Monoclinic Mg2VO4 from first principles

Mg2VO4 was derived from Zn2VO4 (C2/m) by replacing Zn by Mg.

Method
We optimised the atoms and lattice with plane-wave PBEsol in our DFT code, keeping the symmetry. For comparison we relaxed it with the hybrid HSE06 (our DFT code) and the machine-learned potential MACE-MPA-0.

Computing times, on virtual CPUs of a shared AMD EPYC server
Method | k-points | One run
PBEsol (our DFT code) | 13×8×13 | 1.7 min on 1 CPU
r2SCAN (our DFT code) | 13×8×13 | 70 s on 2 CPUs
rMS-RPBEl (VASP) | 13×8×13 | not given
HISS (our DFT code) | 12×8×12 | 78 s on 16 CPUs
HSE06 (our DFT code) | 12×8×12 | 74 s on 16 CPUs
MACE-MPA-0 | n/a | under 1 s on 1 CPU
One run is the wall time to compute the 7-atom cell from scratch, at fixed geometry with those k-points, plus any analysis of its bands, orbitals and charges, which differs between methods.

Bulk Mg2VO4 was computed with parallel spins. At its relaxed geometry under PBEsol, the lower of two antiparallel starts ends within 15 meV per magnetic atom, so the true order is left open.

Properties
Band gap (eV): PBEsol gives 0.18, HSE06 gives 3.19
Formation energy (eV/atom): PBEsol gives −2.494, HSE06 gives −2.647
Spin moment per atom (μB): PBEsol gives 0.14, HSE06 gives 0.14
Volume per atom (Å³): PBEsol gives 11.33, HSE06 gives 11.28, MACE-MPA-0 gives 11.90

The PBEsol gap is so narrow that the bands may be crossed or inverted. The hybrid HISS in our DFT code disagrees on the band gap, giving 4.46 eV. PBEsol+DMFT in the program w2dynamics has no result, as its self-consistent loop didn't settle.

Experiment
A sample of this composition has been made, with a cell that fits Fd-3m (quoted by Bosi et al., 2016).

Stability
At 0 K, PBEsol finds it unstable, with imaginary vibration at the zone centre (down to 26i cm⁻¹), though r2SCAN in our DFT code finds no imaginary vibration at the zone centre.

Structure
data_Mg2VO4
_symmetry_space_group_name_H-M 'C2/m'
_symmetry_Int_Tables_number 12
_cell_length_a 10.887
_cell_length_b 3.156
_cell_length_c 4.913
_cell_angle_alpha 90
_cell_angle_beta 109.93
_cell_angle_gamma 90
loop_
_atom_site_label
_atom_site_fract_x
_atom_site_fract_y
_atom_site_fract_z
O1 0.1605 0 0.2987
O2 0.452 0 0.1971
V1 0 0 0
Mg1 0.359 0 0.4735